Computed properties of Mo4WRu3 (I4/mmm)

This crystal was derived from Ta4WRu3 (I4/mmm) by replacing Ta by Mo.

Method
r2SCAN: meta-GGA DFT (our DFT code), gave the structure
HSE06: hybrid DFT (our DFT code), at the r2SCAN geometry
PBEsol: plane-wave DFT (our DFT code), relaxed for itself
SevenNet-l3i5: machine-learned potential, relaxed for itself

Computing times, on virtual CPUs of a shared AMD EPYC server
Method | k-points | One run
r2SCAN (our DFT code) | 8×8×8 | 53 s on 1 CPU
PBEsol (our DFT code) | 8×8×8 | 26 s on 1 CPU
SCAN (VASP) | 8×8×8 | not given
HSE06 (our DFT code) | 7×7×7 | 2 min on 6 CPUs
HSEsol (our DFT code) | 7×7×7 | 2 min on 6 CPUs
SevenNet-l3i5 | n/a | under 1 s on 1 CPU
One run is the wall time to compute the 8-atom cell from scratch, at fixed geometry with those k-points, plus any analysis of its bands, orbitals and charges, which differs between methods.

A machine-learned potential finds that this structure, once disturbed, distorts and gains at least 92 meV per atom. HSE06 tends to make a metal's bands too wide and its moments too large, so a GGA is often nearer to measurement. The density of states is a broadened average over interpolated bands, and can be 20% or more from the value at the Fermi level itself.

Structure
The crystal is tetragonal, I4/mmm (No. 139), with a = 4.499 Å, c = 11.895 Å. Its sites are Ru 2b (0, 0, 1/2), 4e (0, 0, 0.2594); Mo 8g (0, 1/2, 0.1245); W 2a (0, 0, 0).

Properties
Property | r2SCAN | HSE06 | PBEsol | SevenNet-l3i5
Formation energy (eV/atom) | 0.254 | n/a | 0.249 | 0.111
Volume per atom (Å³) | 15.05 | n/a | 14.80 | 15.42
Density of states at E_F (states/eV per atom) | 1.32 | 0.97 | 1.36 | n/a
Highest phonon at Γ (cm⁻¹) | n/a | n/a | 211 | 211

It has no band gap in r2SCAN, and the states at the Fermi level are mainly Mo d and Ru d. It has none in HSE06 or HSEsol either.

Stability
At 0 K, PBEsol finds it unstable, with imaginary vibration at the zone centre (down to 129i cm⁻¹). In r2SCAN it is unstable against its elements.